Computed properties of Ta2NbV2 (Amm2)

This crystal was built from Ta3Mo2 (I4/mmm) by replacing Mo by V, then replacing 33.3% of the Ta by Nb in an ordered pattern.

The geometry is from PBEsol (420 eV cutoff) under symmetry constraints. Values from the hybrid HSE12 and the machine-learned potential PET-MAD-S 1.6 follow a separate relaxation.

Computing times, on virtual CPUs of a shared AMD EPYC server
Method | k-points | One run
PBEsol | 8×8×8 | 1.9 min on 1 CPU
r2SCAN | 8×8×8 | 1.9 min on 1 CPU
HSE12 | 8×8×8 | 2.6 min on 16 CPUs
PET-MAD-S 1.6 | n/a | under 1 s on 1 CPU
One run is the wall time to compute the 10-atom cell from scratch, at fixed geometry with those k-points, plus any analysis of its bands, orbitals and charges, which differs between methods.

PBEsol: This metal's shear constants change too much with the k-mesh or smearing to give. HSE12 tends to make a metal's bands too wide and its moments too large, so a GGA is often nearer to measurement. HSE12 is a refit of the screened hybrid HSE06, with more exact exchange. The density of states is a broadened average over interpolated bands, and can be 20% or more from the value at the Fermi level itself.

data_Ta2NbV2
_symmetry_space_group_name_H-M 'Amm2'
_symmetry_Int_Tables_number 38
_cell_length_a 4.453
_cell_length_b 4.458
_cell_length_c 15.916
_cell_angle_alpha 90
_cell_angle_beta 90
_cell_angle_gamma 90
loop_
_atom_site_label
_atom_site_fract_x
_atom_site_fract_y
_atom_site_fract_z
V1 0 0 0.4016
V2 0.5 0 0.9014
V3 0.5 0 0.098
V4 0 0 0.5988
Nb1 0 0 0.9994
Ta1 0.5 0 0.5007
Ta2 0 0 0.1953
Ta3 0.5 0 0.6941
Nb2 0.5 0 0.3059
Ta4 0 0 0.8047

Property | Method and value
Formation energy (eV/atom) | PBEsol gives 0.039, PET-MAD-S 1.6 gives −0.003
Volume per atom (Å³) | PBEsol gives 15.80, HSE12 gives 16.15, PET-MAD-S 1.6 gives 16.38
Bulk modulus (GPa) | PBEsol gives 196, PET-MAD-S 1.6 gives 145
Density of states within 0.4 eV of E_F (states/eV per atom) | PBEsol gives 1.51, HSE12 gives 0.96

It has no band gap in PBEsol, and the states at the Fermi level are mainly V d and Ta d. It has none in HSE12 either.

At 0 K, PBEsol finds no imaginary vibration at the zone centre. In PBEsol it is unstable against its elements.